Relaxed structures: TaNbC2

Superlattices of TaNbC2 and TaVC2 were built with (0001) interfaces. Each has n planes of Nb and then n of V, and n was varied. Each stands free: its atoms and lattice relaxed, so the two kinds of layer share one in-plane lattice. The two pure crystals are given unstrained, in the same structure.

Ta2NbVC4 (P-6m2), 2 + 2 superlattice, spin-polarized, relaxed in PBE (VASP):
{"group": "P-6m2", "cell": {"a": 3.015, "c": 22.575}, "sites": [["C", "2h", "1/3", "2/3", 0.0644], ["C", "2h", "1/3", "2/3", 0.1793], ["C", "2h", "1/3", "2/3", 0.3077], ["C", "2h", "1/3", "2/3", 0.4362], ["Nb", "2g", 0, 0, 0.3719], ["Ta", "1a", 0, 0, 0], ["Ta", "1b", 0, 0, 0.5], ["Ta", "2g", 0, 0, 0.244], ["V", "2g", 0, 0, 0.122]]}
